Relaxed structures: Mn3Pt

In Mn3Pt, one Mn atom in 24 was replaced by Co or Re. All runs used one cell of 32 atoms, in which the atoms and the lattice relaxed.

Mn3Pt (Pm-3m), spin-polarized, relaxed in PBEsol:
{"group": "Pm-3m", "cell": {"a": 3.592}, "sites": [["Mn", "3c", 0, 0.5, 0.5], ["Pt", "1a", 0, 0, 0]]}

Co substituting for Mn in Mn3Pt (Pm-3m), 1 in 24, spin-polarized, relaxed in PBEsol (doubtful):
{"group": "P4/mmm", "cell": {"a": 7.281, "c": 7.317}, "sites": [["Co", "1a", 0, 0, 0], ["Mn", "1b", 0, 0, 0.5], ["Mn", "1c", 0.5, 0.5, 0], ["Mn", "1d", 0.5, 0.5, 0.5], ["Mn", "2e", 0, 0.5, 0.5], ["Mn", "2f", 0, 0.5, 0], ["Mn", "8s", 0, 0.2489, 0.2481], ["Mn", "8t", 0.2497, 0.5, 0.2502], ["Pt", "4j", 0.2508, 0.2508, 0], ["Pt", "4k", 0.2499, 0.2499, 0.5]]}

Re substituting for Mn in Mn3Pt (Pm-3m), 1 in 24, spin-polarized, relaxed in PBEsol (doubtful):
{"group": "P4/mmm", "cell": {"a": 7.323, "c": 7.318}, "sites": [["Mn", "1b", 0, 0, 0.5], ["Mn", "1c", 0.5, 0.5, 0], ["Mn", "1d", 0.5, 0.5, 0.5], ["Mn", "2e", 0, 0.5, 0.5], ["Mn", "2f", 0, 0.5, 0], ["Mn", "8s", 0, 0.2498, 0.2488], ["Mn", "8t", 0.25, 0.5, 0.2512], ["Pt", "4j", 0.2546, 0.2546, 0], ["Pt", "4k", 0.2496, 0.2496, 0.5], ["Re", "1a", 0, 0, 0]]}
